Al3Y3AgCuHg (P-6)

This crystal was modelled from Mg3Y3AgCuZn (P-6) by replacing Mg by Al, then replacing Zn by Hg.

The geometry is from r2SCAN (VASP, 500 eV cutoff) under symmetry constraints. Single-point runs followed with LDA (GPAW). Values from PBEsol (Quantum ESPRESSO) and the machine-learned potential PET-MAD-S 1.6 follow a separate relaxation.

Computing times, on virtual CPUs of a shared Intel Xeon server
Method | k-points | One run
r2SCAN (VASP) | 5×5×7 | not given
r2SCAN (GPAW) | 5×5×7 | 1.9 min on 4 CPUs
PBEsol (Quantum ESPRESSO) | 5×5×7 | not given
LDA (GPAW) | 5×5×7 | 82 s on 2 CPUs
r2SCAN-L (VASP) | 5×5×7 | not given
PET-MAD-S 1.6 | n/a | under 1 s on 1 CPU
One run is the wall time to compute the 9-atom cell from scratch, at fixed geometry with those k-points, plus any analysis of its bands, orbitals and charges, which differs between methods.

The density of states is a broadened average over interpolated bands, and can be 20% or more from the value at the Fermi level itself.

The crystal is hexagonal (P-6). Its primitive cell in extended XYZ format, in Å:
9
Lattice="7.2614 0 0 -3.6307 6.2885 0 0 0 4.1108" pbc="T T T"
Al 2.79 4.889 2.055
Al -1.998 6.26 2.055
Al -0.792 1.428 2.055
Cu 0 0 0
Hg 3.631 2.096 2.055
Y -2.149 3.774 0
Y 1.437 2.54 0
Y 0.712 6.263 0
Ag 0 4.192 2.055

Property | Method and value
Formation energy (eV/atom) | r2SCAN gives −0.529, PBEsol gives −0.519, PET-MAD-S 1.6 gives −0.522
Volume per atom (Å³) | r2SCAN gives 20.86, PBEsol gives 20.29, PET-MAD-S 1.6 gives 21.06
Bulk modulus (GPa) | PET-MAD-S 1.6 gives 74
Density of states at E_F (states/eV per atom) | r2SCAN gives 0.42, PBEsol gives 0.48, LDA gives 0.50

It has no band gap in r2SCAN.

At 0 K, PET-MAD-S 1.6 finds no imaginary vibration in a supercell of 18 atoms.